Relaxed structures: PbTe

In PbTe, a fraction x of the Te atoms was replaced by Se. Every composition used one cell of 8 atoms with 4 of these sites, and the atoms and the lattice relaxed.

Pb4Te3Se (Pm-3m), unstable to distortion according to a learned potential, relaxed in r2SCAN (VASP):
{"group": "Pm-3m", "cell": {"a": 6.457}, "sites": [["Pb", "1b", 0.5, 0.5, 0.5], ["Pb", "3d", 0, 0, 0.5], ["Se", "1a", 0, 0, 0], ["Te", "3c", 0, 0.5, 0.5]]}

Pb4TeSe3 (Pm-3m), relaxed in r2SCAN (VASP):
{"group": "Pm-3m", "cell": {"a": 6.281}, "sites": [["Pb", "1a", 0, 0, 0], ["Pb", "3c", 0, 0.5, 0.5], ["Se", "3d", 0, 0, 0.5], ["Te", "1b", 0.5, 0.5, 0.5]]}
